Relaxed structures: AuAgTe4

In AuAgTe4, every Ag atom was replaced by Li or Na. Each began in the structure of AuAgTe4, and the atoms and the lattice relaxed within its symmetry.

AuLiTe4 (P2/c), held on the lattice of AuAgTe4, relaxed in PBEsol (GPAW):
{"group": "P2/c", "cell": {"a": 8.843, "b": 4.356, "c": 10.09, "beta": 124.26}, "sites": [["Au", "2a", 0, 0, 0], ["Li", "2f", 0.5, 0.4666, 0.75], ["Te", "4g", 0.1915, 0.4184, 0.9541], ["Te", "4g", 0.298, 0.0333, 0.7976]]}
